Relaxed structures: WIrO6

In WIrO6, one W atom in 4 was replaced by Nb or Mo. All runs used one cell of 32 atoms, in which the atoms and the lattice relaxed.

WIrO6 (Fm-3m), relaxed in r2SCAN:
{"group": "Fm-3m", "cell": {"a": 7.532}, "sites": [["Ir", "4a", 0, 0, 0], ["O", "24e", 0, 0, 0.2493], ["W", "4b", 0, 0, 0.5]]}

WIrO6 (Fm-3m), relaxed in PBEsol:
{"group": "Fm-3m", "cell": {"a": 7.529}, "sites": [["Ir", "4a", 0, 0, 0], ["O", "24e", 0, 0, 0.2491], ["W", "4b", 0, 0, 0.5]]}

WIrO6 (Fm-3m), relaxed in r2SCAN+rVV10:
{"group": "Fm-3m", "cell": {"a": 7.52}, "sites": [["Ir", "4a", 0, 0, 0], ["O", "24e", 0, 0, 0.2493], ["W", "4b", 0, 0, 0.5]]}

WIrO6 (Fm-3m), relaxed in HSE12s:
{"group": "Fm-3m", "cell": {"a": 7.457}, "sites": [["Ir", "4a", 0, 0, 0], ["O", "24e", 0, 0, 0.2489], ["W", "4b", 0, 0, 0.5]]}

WIrO6 (Fm-3m), relaxed in HSE06:
{"group": "Fm-3m", "cell": {"a": 7.494}, "sites": [["Ir", "4a", 0, 0, 0], ["O", "24e", 0, 0, 0.249], ["W", "4b", 0, 0, 0.5]]}

Nb substituting for W in WIrO6 (Fm-3m), 1 in 4, relaxed in r2SCAN:
{"group": "Pm-3m", "cell": {"a": 7.554}, "sites": [["Ir", "1a", 0, 0, 0], ["Ir", "3c", 0, 0.5, 0.5], ["Nb", "1b", 0.5, 0.5, 0.5], ["O", "6e", 0, 0, 0.2484], ["O", "6f", 0.2432, 0.5, 0.5], ["O", "12h", 0, 0.2498, 0.5], ["W", "3d", 0, 0, 0.5]]}

Nb substituting for W in WIrO6 (Fm-3m), 1 in 4, relaxed in PBEsol:
{"group": "Pm-3m", "cell": {"a": 7.55}, "sites": [["Ir", "1a", 0, 0, 0], ["Ir", "3c", 0, 0.5, 0.5], ["Nb", "1b", 0.5, 0.5, 0.5], ["O", "6e", 0, 0, 0.2485], ["O", "6f", 0.2436, 0.5, 0.5], ["O", "12h", 0, 0.2502, 0.5], ["W", "3d", 0, 0, 0.5]]}

Nb substituting for W in WIrO6 (Fm-3m), 1 in 4, relaxed in r2SCAN+rVV10:
{"group": "Pm-3m", "cell": {"a": 7.542}, "sites": [["Ir", "1a", 0, 0, 0], ["Ir", "3c", 0, 0.5, 0.5], ["Nb", "1b", 0.5, 0.5, 0.5], ["O", "6e", 0, 0, 0.2485], ["O", "6f", 0.2432, 0.5, 0.5], ["O", "12h", 0, 0.2499, 0.5], ["W", "3d", 0, 0, 0.5]]}

Nb substituting for W in WIrO6 (Fm-3m), 1 in 4, relaxed in HSE06:
{"group": "Pm-3m", "cell": {"a": 7.517}, "sites": [["Ir", "1a", 0, 0, 0], ["Ir", "3c", 0, 0.5, 0.5], ["Nb", "1b", 0.5, 0.5, 0.5], ["O", "6e", 0, 0, 0.2466], ["O", "6f", 0.2421, 0.5, 0.5], ["O", "12h", 0, 0.249, 0.5], ["W", "3d", 0, 0, 0.5]]}

Mo substituting for W in WIrO6 (Fm-3m), 1 in 4, spin-polarized, relaxed in r2SCAN (doubtful: the cells may be in different spin or electronic states, so their differences needn't come from the stated change):
{"group": "Pm-3m", "cell": {"a": 7.529}, "sites": [["Ir", "1a", 0, 0, 0], ["Ir", "3c", 0, 0.5, 0.5], ["Mo", "1b", 0.5, 0.5, 0.5], ["O", "6e", 0, 0, 0.2493], ["O", "6f", 0.2491, 0.5, 0.5], ["O", "12h", 0, 0.2506, 0.5], ["W", "3d", 0, 0, 0.5]]}

Mo substituting for W in WIrO6 (Fm-3m), 1 in 4, spin-polarized, relaxed in PBEsol (doubtful: the cells may be in different spin or electronic states, so their differences needn't come from the stated change):
{"group": "Pm-3m", "cell": {"a": 7.526}, "sites": [["Ir", "1a", 0, 0, 0], ["Ir", "3c", 0, 0.5, 0.5], ["Mo", "1b", 0.5, 0.5, 0.5], ["O", "6e", 0, 0, 0.2491], ["O", "6f", 0.2491, 0.5, 0.5], ["O", "12h", 0, 0.2507, 0.5], ["W", "3d", 0, 0, 0.5]]}

Mo substituting for W in WIrO6 (Fm-3m), 1 in 4, spin-polarized, relaxed in r2SCAN+rVV10 (doubtful: the cells may be in different spin or electronic states, so their differences needn't come from the stated change):
{"group": "Pm-3m", "cell": {"a": 7.517}, "sites": [["Ir", "1a", 0, 0, 0], ["Ir", "3c", 0, 0.5, 0.5], ["Mo", "1b", 0.5, 0.5, 0.5], ["O", "6e", 0, 0, 0.2492], ["O", "6f", 0.2491, 0.5, 0.5], ["O", "12h", 0, 0.2506, 0.5], ["W", "3d", 0, 0, 0.5]]}

Mo substituting for W in WIrO6 (Fm-3m), 1 in 4, spin-polarized, relaxed in HSE12s (doubtful):
{"group": "Pm-3m", "cell": {"a": 7.475}, "sites": [["Ir", "1a", 0, 0, 0], ["Ir", "3c", 0, 0.5, 0.5], ["Mo", "1b", 0.5, 0.5, 0.5], ["O", "6e", 0, 0, 0.2495], ["O", "6f", 0.2502, 0.5, 0.5], ["O", "12h", 0, 0.2506, 0.5], ["W", "3d", 0, 0, 0.5]]}

Mo substituting for W in WIrO6 (Fm-3m), 1 in 4, spin-polarized, relaxed in HSE06 (doubtful: the cells may be in different spin or electronic states, so their differences needn't come from the stated change):
{"group": "Pm-3m", "cell": {"a": 7.49}, "sites": [["Ir", "1a", 0, 0, 0], ["Ir", "3c", 0, 0.5, 0.5], ["Mo", "1b", 0.5, 0.5, 0.5], ["O", "6e", 0, 0, 0.249], ["O", "6f", 0.2493, 0.5, 0.5], ["O", "12h", 0, 0.2509, 0.5], ["W", "3d", 0, 0, 0.5]]}
